Relaxed structures: TiCr2

Films of TiCr2 with (10-10) faces were cut to different thicknesses. Each has the bulk's composition, and bare surfaces. The in-plane lattice was held at the bulk's, and all atoms relaxed.

The (10-10) surface of TiCr2 (P63/mmc), 4.2 Å film, relaxed in r2SCAN:
12
Lattice="4.855 0 0 0 7.7858 0 0 0 15.841" pbc="T T F"
Ti 0 0.473 6.615
Ti 0 3.42 6.615
Cr 2.428 1.946 6.811
Cr 1.055 5.839 7.188
Cr 3.8 5.839 7.188
Cr 2.428 0 7.921
Cr 2.428 3.893 7.921
Cr 1.055 1.946 8.653
Cr 3.8 1.946 8.653
Cr 2.428 5.839 9.03
Ti 0 4.366 9.226
Ti 0 7.313 9.226

The (10-10) surface of TiCr2 (P63/mmc), 4.2 Å film, relaxed in PBEsol:
12
Lattice="4.8271 0 0 0 7.7242 0 0 0 15.841" pbc="T T F"
Ti 0 0.495 6.64
Ti 0 3.367 6.64
Cr 2.414 1.931 6.791
Cr 1.049 5.793 7.147
Cr 3.778 5.793 7.147
Cr 2.414 0 7.921
Cr 2.414 3.862 7.921
Cr 1.049 1.931 8.694
Cr 3.778 1.931 8.694
Cr 2.414 5.793 9.05
Ti 0 4.357 9.201
Ti 0 7.229 9.201

The (10-10) surface of TiCr2 (P63/mmc), 4.2 Å film, relaxed in r2SCAN+rVV10:
12
Lattice="4.8441 0 0 0 7.7661 0 0 0 15.841" pbc="T T F"
Ti 0 0.473 6.614
Ti 0 3.41 6.614
Cr 2.422 1.942 6.807
Cr 1.055 5.825 7.183
Cr 3.789 5.825 7.183
Cr 2.422 0 7.921
Cr 2.422 3.883 7.921
Cr 1.055 1.942 8.658
Cr 3.789 1.942 8.658
Cr 2.422 5.825 9.034
Ti 0 4.356 9.227
Ti 0 7.293 9.227

The (10-10) surface of TiCr2 (P63/mmc), 8.4 Å film, relaxed in r2SCAN:
24
Lattice="4.855 0 0 0 7.7858 0 0 0 20.0214" pbc="T T F"
Ti 0 0.499 6.611
Cr 2.428 1.946 6.624
Ti 0 3.394 6.611
Cr 1.107 5.839 7.221
Cr 3.748 5.839 7.221
Cr 2.428 3.914 7.872
Cr 2.428 7.765 7.872
Cr 1.178 1.946 8.658
Cr 3.677 1.946 8.658
Ti 0 4.373 9.314
Cr 2.428 5.839 9.348
Ti 0 7.305 9.314
Ti 2.428 0.48 10.707
Cr 0 1.946 10.673
Ti 2.428 3.413 10.707
Cr 1.249 5.839 11.363
Cr 3.606 5.839 11.363
Cr 0 0.021 12.149
Cr 0 3.872 12.149
Cr 1.321 1.946 12.801
Cr 3.534 1.946 12.801
Ti 2.428 4.392 13.411
Cr 0 5.839 13.398
Ti 2.428 7.287 13.411

The (10-10) surface of TiCr2 (P63/mmc), 8.4 Å film, relaxed in PBEsol:
24
Lattice="4.8271 0 0 0 7.7242 0 0 0 20.0214" pbc="T T F"
Cr 2.414 1.931 6.582
Ti 0 0.518 6.653
Ti 0 3.344 6.653
Cr 1.096 5.793 7.242
Cr 3.731 5.793 7.242
Cr 2.414 0.013 7.872
Cr 2.414 3.849 7.872
Cr 1.171 1.931 8.688
Cr 3.656 1.931 8.688
Ti 0 4.338 9.321
Cr 2.414 5.793 9.321
Ti 0 7.248 9.321
Ti 2.414 0.476 10.701
Cr 0 1.931 10.7
Ti 2.414 3.386 10.701
Cr 1.242 5.793 11.333
Cr 3.585 5.793 11.333
Cr 0 3.875 12.149
Cr 0 7.711 12.149
Cr 1.318 1.931 12.779
Cr 3.51 1.931 12.779
Ti 2.414 4.38 13.369
Cr 0 5.793 13.439
Ti 2.414 7.206 13.369

The (10-10) surface of TiCr2 (P63/mmc), 8.4 Å film, relaxed in r2SCAN+rVV10:
24
Lattice="4.8441 0 0 0 7.7661 0 0 0 20.0214" pbc="T T F"
Ti 0 0.5 6.614
Cr 2.422 1.942 6.614
Ti 0 3.383 6.614
Cr 1.108 5.825 7.223
Cr 3.736 5.825 7.223
Cr 2.422 3.898 7.874
Cr 2.422 7.751 7.874
Cr 1.176 1.942 8.664
Cr 3.668 1.942 8.664
Ti 0 4.362 9.315
Cr 2.422 5.825 9.345
Ti 0 7.287 9.315
Ti 2.422 0.479 10.707
Cr 0 1.942 10.676
Ti 2.422 3.404 10.707
Cr 1.246 5.825 11.358
Cr 3.598 5.825 11.358
Cr 0 0.015 12.147
Cr 0 3.868 12.147
Cr 1.314 1.942 12.798
Cr 3.53 1.942 12.798
Ti 2.422 4.383 13.408
Cr 0 5.825 13.408
Ti 2.422 7.266 13.408

The (10-10) surface of TiCr2 (P63/mmc), 12.5 Å film, relaxed in r2SCAN:
36
Lattice="4.855 0 0 0 7.7858 0 0 0 24.2019" pbc="T T F"
Ti 0 0.486 6.597
Cr 2.428 1.946 6.639
Ti 0 3.407 6.597
Cr 1.111 5.839 7.196
Cr 3.744 5.839 7.196
Cr 2.428 3.927 7.876
Cr 2.428 7.752 7.876
Cr 1.18 1.946 8.635
Cr 3.675 1.946 8.635
Ti 0 4.372 9.297
Cr 2.428 5.839 9.327
Ti 0 7.307 9.297
Ti 2.428 0.469 10.697
Cr 0 1.946 10.663
Ti 2.428 3.424 10.697
Cr 1.234 5.839 11.386
Cr 3.621 5.839 11.386
Cr 0 0 12.101
Cr 0 3.893 12.101
Cr 1.234 1.946 12.816
Cr 3.621 1.946 12.816
Ti 2.428 4.362 13.505
Cr 0 5.839 13.539
Ti 2.428 7.316 13.505
Ti 0 0.479 14.905
Cr 2.428 1.946 14.875
Ti 0 3.414 14.905
Cr 1.18 5.839 15.566
Cr 3.675 5.839 15.566
Cr 2.428 0.034 16.326
Cr 2.428 3.859 16.326
Cr 1.111 1.946 17.006
Cr 3.744 1.946 17.006
Ti 0 4.379 17.605
Cr 2.428 5.839 17.563
Ti 0 7.3 17.605

The (10-10) surface of TiCr2 (P63/mmc), 12.5 Å film, relaxed in PBEsol:
36
Lattice="4.8271 0 0 0 7.7242 0 0 0 24.2019" pbc="T T F"
Cr 2.414 1.931 6.581
Ti 0 0.515 6.657
Ti 0 3.347 6.657
Cr 1.098 5.793 7.233
Cr 3.729 5.793 7.233
Cr 2.414 0.007 7.881
Cr 2.414 3.855 7.881
Cr 1.174 1.931 8.681
Cr 3.653 1.931 8.681
Ti 0 4.339 9.313
Cr 2.414 5.793 9.326
Ti 0 7.247 9.313
Ti 2.414 0.463 10.704
Cr 0 1.931 10.689
Ti 2.414 3.399 10.704
Cr 1.23 5.793 11.381
Cr 3.597 5.793 11.381
Cr 0 0 12.101
Cr 0 3.862 12.101
Cr 1.23 1.931 12.82
Cr 3.597 1.931 12.82
Ti 2.414 4.326 13.498
Cr 0 5.793 13.513
Ti 2.414 7.261 13.498
Ti 0 0.477 14.889
Cr 2.414 1.931 14.876
Ti 0 3.385 14.889
Cr 1.174 5.793 15.521
Cr 3.653 5.793 15.521
Cr 2.414 3.869 16.321
Cr 2.414 7.717 16.321
Cr 1.098 1.931 16.968
Cr 3.729 1.931 16.968
Ti 0 4.377 17.545
Ti 0 7.209 17.545
Cr 2.414 5.793 17.621

The (10-10) surface of TiCr2 (P63/mmc), 12.5 Å film, relaxed in r2SCAN+rVV10:
36
Lattice="4.8441 0 0 0 7.7661 0 0 0 24.2019" pbc="T T F"
Ti 0 0.492 6.606
Cr 2.422 1.942 6.624
Ti 0 3.391 6.606
Cr 1.111 5.825 7.205
Cr 3.733 5.825 7.205
Cr 2.422 3.906 7.88
Cr 2.422 7.743 7.88
Cr 1.177 1.942 8.649
Cr 3.667 1.942 8.649
Ti 0 4.361 9.302
Cr 2.422 5.825 9.328
Ti 0 7.288 9.302
Ti 2.422 0.468 10.701
Cr 0 1.942 10.669
Ti 2.422 3.415 10.701
Cr 1.232 5.825 11.385
Cr 3.612 5.825 11.385
Cr 0 0 12.101
Cr 0 3.883 12.101
Cr 1.232 1.942 12.817
Cr 3.612 1.942 12.817
Ti 2.422 4.351 13.501
Cr 0 5.825 13.533
Ti 2.422 7.298 13.501
Ti 0 0.478 14.9
Cr 2.422 1.942 14.874
Ti 0 3.405 14.9
Cr 1.177 5.825 15.553
Cr 3.667 5.825 15.553
Cr 2.422 0.023 16.322
Cr 2.422 3.86 16.322
Cr 1.111 1.942 16.997
Cr 3.733 1.942 16.997
Ti 0 4.375 17.596
Cr 2.422 5.825 17.578
Ti 0 7.274 17.596
